Relaxed structures: Rh2CoAl4

In Rh2CoAl4, every Rh atom was replaced by Cu or Ru. Each began in the structure of Rh2CoAl4, and the atoms and the lattice relaxed within its symmetry.

Rh2CoAl4 (P4/mmm), relaxed in PBEsol (our DFT code):
{"group": "P4/mmm", "cell": {"a": 4.142, "c": 5.711}, "sites": [["Al", "4i", 0, 0.5, 0.2533], ["Co", "1a", 0, 0, 0], ["Rh", "1b", 0, 0, 0.5], ["Rh", "1c", 0.5, 0.5, 0]]}

Rh2CoAl4 (P4/mmm), relaxed in rev-vdW-DF2 (VASP):
{"group": "P4/mmm", "cell": {"a": 4.164, "c": 5.74}, "sites": [["Al", "4i", 0, 0.5, 0.2536], ["Co", "1a", 0, 0, 0], ["Rh", "1b", 0, 0, 0.5], ["Rh", "1c", 0.5, 0.5, 0]]}

Rh2CoAl4 (P4/mmm), relaxed in r2SCAN-L (VASP):
{"group": "P4/mmm", "cell": {"a": 4.158, "c": 5.728}, "sites": [["Al", "4i", 0, 0.5, 0.2534], ["Co", "1a", 0, 0, 0], ["Rh", "1b", 0, 0, 0.5], ["Rh", "1c", 0.5, 0.5, 0]]}

Rh2CoAl4 (P4/mmm), relaxed in HSE06 (our DFT code):
{"group": "P4/mmm", "cell": {"a": 4.137, "c": 5.705}, "sites": [["Al", "4i", 0, 0.5, 0.2545], ["Co", "1a", 0, 0, 0], ["Rh", "1b", 0, 0, 0.5], ["Rh", "1c", 0.5, 0.5, 0]]}

Rh2CoAl4 (P4/mmm), relaxed in WC (SIESTA):
{"group": "P4/mmm", "cell": {"a": 4.168, "c": 5.739}, "sites": [["Al", "4i", 0, 0.5, 0.2533], ["Co", "1a", 0, 0, 0], ["Rh", "1b", 0, 0, 0.5], ["Rh", "1c", 0.5, 0.5, 0]]}

Cu2CoAl4 (P4/mmm), relaxed in PBEsol (our DFT code):
{"group": "P4/mmm", "cell": {"a": 4.063, "c": 5.74}, "sites": [["Al", "4i", 0, 0.5, 0.2549], ["Co", "1a", 0, 0, 0], ["Cu", "1b", 0, 0, 0.5], ["Cu", "1c", 0.5, 0.5, 0]]}

Cu2CoAl4 (P4/mmm), relaxed in rev-vdW-DF2 (VASP):
{"group": "P4/mmm", "cell": {"a": 4.089, "c": 5.773}, "sites": [["Al", "4i", 0, 0.5, 0.2548], ["Co", "1a", 0, 0, 0], ["Cu", "1b", 0, 0, 0.5], ["Cu", "1c", 0.5, 0.5, 0]]}

Cu2CoAl4 (P4/mmm), relaxed in HSE06 (our DFT code):
{"group": "P4/mmm", "cell": {"a": 4.065, "c": 5.791}, "sites": [["Al", "4i", 0, 0.5, 0.2545], ["Co", "1a", 0, 0, 0], ["Cu", "1b", 0, 0, 0.5], ["Cu", "1c", 0.5, 0.5, 0]]}

Cu2CoAl4 (P4/mmm), relaxed in WC (SIESTA):
{"group": "P4/mmm", "cell": {"a": 4.084, "c": 5.766}, "sites": [["Al", "4i", 0, 0.5, 0.2551], ["Co", "1a", 0, 0, 0], ["Cu", "1b", 0, 0, 0.5], ["Cu", "1c", 0.5, 0.5, 0]]}

Ru2CoAl4 (P4/mmm), relaxed in PBEsol (our DFT code):
{"group": "P4/mmm", "cell": {"a": 4.12, "c": 5.767}, "sites": [["Al", "4i", 0, 0.5, 0.2504], ["Co", "1a", 0, 0, 0], ["Ru", "1b", 0, 0, 0.5], ["Ru", "1c", 0.5, 0.5, 0]]}

Ru2CoAl4 (P4/mmm), relaxed in rev-vdW-DF2 (VASP):
{"group": "P4/mmm", "cell": {"a": 4.142, "c": 5.798}, "sites": [["Al", "4i", 0, 0.5, 0.2505], ["Co", "1a", 0, 0, 0], ["Ru", "1b", 0, 0, 0.5], ["Ru", "1c", 0.5, 0.5, 0]]}

Ru2CoAl4 (P4/mmm), relaxed in r2SCAN-L (VASP):
{"group": "P4/mmm", "cell": {"a": 4.133, "c": 5.789}, "sites": [["Al", "4i", 0, 0.5, 0.2497], ["Co", "1a", 0, 0, 0], ["Ru", "1b", 0, 0, 0.5], ["Ru", "1c", 0.5, 0.5, 0]]}

Ru2CoAl4 (P4/mmm), relaxed in HSE06 (our DFT code):
{"group": "P4/mmm", "cell": {"a": 4.112, "c": 5.761}, "sites": [["Al", "4i", 0, 0.5, 0.2484], ["Co", "1a", 0, 0, 0], ["Ru", "1b", 0, 0, 0.5], ["Ru", "1c", 0.5, 0.5, 0]]}

Ru2CoAl4 (P4/mmm), relaxed in WC (SIESTA):
{"group": "P4/mmm", "cell": {"a": 4.143, "c": 5.796}, "sites": [["Al", "4i", 0, 0.5, 0.2505], ["Co", "1a", 0, 0, 0], ["Ru", "1b", 0, 0, 0.5], ["Ru", "1c", 0.5, 0.5, 0]]}
